Cr2Co5Ir (I4/mmm)

This crystal was derived from CrIr3 (Pm-3m) by replacing 83.3% of the Ir by Co in an ordered pattern.

Method
We optimised the atoms and lattice with plane-wave r2SCAN in our DFT code, keeping the symmetry. We then ran BLYP (VASP) on the result. For comparison we relaxed it with the machine-learned potential MACE-MPA-0.

Computing times, on virtual CPUs of a shared AMD EPYC server
Method | k-points | One run
r2SCAN (our DFT code) | 9×9×9 | 2 min on 1 CPU
BLYP (VASP) | 9×9×9 | not given
HISS (our DFT code) | 7×7×7 | 2.2 min on 12 CPUs
MACE-MPA-0 | n/a | under 1 s on 1 CPU
PBEsol+DMFT (w2dynamics) | 8×8×8 | not given
One run is the wall time to compute the 8-atom cell from scratch, at fixed geometry with those k-points, plus any analysis of its bands, orbitals and charges, which differs between methods. DMFT's k-points and times are for primitive cells, which can have fewer atoms, and one run covers its bands and all the iterations of its loop.

r2SCAN tends to overstate a metal's moments. The density of states is a broadened average over interpolated bands, and can be 20% or more from the value at the Fermi level itself. The spins were started parallel, and another order may lie lower. A review of the runs doubts the spin moment per atom, density of states and volume per atom from HISS (our DFT code), as the run may have ended in a false, metastable or unconverged electronic or spin state.

Structure
The crystal is tetragonal (I4/mmm). Its primitive cell in POSCAR format:
Cr2Co5Ir
1.0
3.5343 0 3.7635
0 3.5343 3.7635
0 -3.5343 3.7635
Cr Co Ir
2 5 1
Direct
0 0 0
0 0.5 0.5
0 0.5 0
0 0 0.5
0.5 0 0
0.5 0.5 0.5
0.5 0 0.5
0.5 0.5 0

Stability
At 0 K, PBEsol in our DFT code finds no imaginary vibration at the zone centre. In r2SCAN it is unstable against its elements.

Properties
Property | r2SCAN | MACE-MPA-0 | BLYP
Formation energy (eV/atom) | 0.179 | 0.006 | n/a
Spin moment per atom (μB) | 1.49 | n/a | 0.14
Volume per atom (Å³) | 11.75 | 11.59 | n/a
Bulk modulus (GPa) | 166 | 208 | n/a
Density of states within 0.4 eV of E_F (states/eV per atom) | 1.09 | n/a | 1.68
Shear modulus (GPa) | 78 | 142 | n/a
Debye temperature from elasticity (K) | 401 | 532 | n/a

It has no band gap in r2SCAN, and the states at the Fermi level are mainly Co d and Cr d. Dynamical mean-field theory (PBEsol+DMFT in w2dynamics; U = 7.3 eV and J = 0.88 eV on Co d; U = 4.5 eV and J = 0.7 eV on Cr d) describes the paramagnet at 600 K. Such results depend on U and J. The paramagnet is a metal whose quasiparticles are damped, so its mass enhancement is rough. It has a mass enhancement of 1.9 and unscreened d moments of up to 1.1 μB.